Monoclinic Au3Ag4Sn2 from first principles

The starting structure is a calculated one from the Alexandria database (agm005642922).

r2SCAN: meta-GGA DFT (our DFT code), gave the structure
PBEsol: plane-wave DFT (our DFT code), relaxed for itself
PET-OMAD-S: machine-learned potential, relaxed for itself

Computing times, on virtual CPUs of a shared AMD EPYC server
Method | k-points | One run
r2SCAN (our DFT code) | 8×8×4 | 2.2 min on 2 CPUs
r2SCAN (VASP) | 8×8×4 | not given
PBEsol (our DFT code) | 8×8×4 | 61 s on 1 CPU
MVS (VASP) | 8×8×4 | not given
r2SCAN+SOC (our DFT code) | 8×8×4 | 5.2 min on 4 CPUs
HSE06 (our DFT code) | 8×8×4 | 4.9 min on 8 CPUs
PET-OMAD-S | n/a | under 1 s on 1 CPU
One run is the wall time to compute the 9-atom cell from scratch, at fixed geometry with those k-points, plus any analysis of its bands, orbitals and charges, which differs between methods.

The density of states is a broadened average over interpolated bands, and can be 20% or more from the value at the Fermi level itself.

data_Au3Ag4Sn2
_symmetry_space_group_name_H-M 'C2/m'
_symmetry_Int_Tables_number 12
_cell_length_a 9.604
_cell_length_b 4.181
_cell_length_c 8.97
_cell_angle_alpha 90
_cell_angle_beta 110.86
_cell_angle_gamma 90
loop_
_atom_site_label
_atom_site_fract_x
_atom_site_fract_y
_atom_site_fract_z
Ag1 0.0059 0 0.665
Ag2 0.3308 0 0.1105
Sn1 0.6639 0 0.2268
Au1 0 0 0
Au2 0.3354 0 0.4453

Formation energy (eV/atom): r2SCAN gives −0.024, PBEsol gives −0.078, PET-OMAD-S gives −0.070
Volume per atom (Å³): r2SCAN gives 18.70, PBEsol gives 18.09, PET-OMAD-S gives 18.05
Bulk modulus (GPa): PBEsol gives 115, PET-OMAD-S gives 103
Density of states at E_F (states/eV per atom): r2SCAN gives 0.32, PBEsol gives 0.32
Shear modulus (GPa): PBEsol gives 24, PET-OMAD-S gives 20
Debye temperature from elasticity (K): PBEsol gives 176, PET-OMAD-S gives 159
Highest phonon at Γ (cm⁻¹): PBEsol gives 142, PET-OMAD-S gives 137

It has no band gap in r2SCAN. It has none in HSE06 either.

At 0 K, PBEsol finds no imaginary vibration at the zone centre.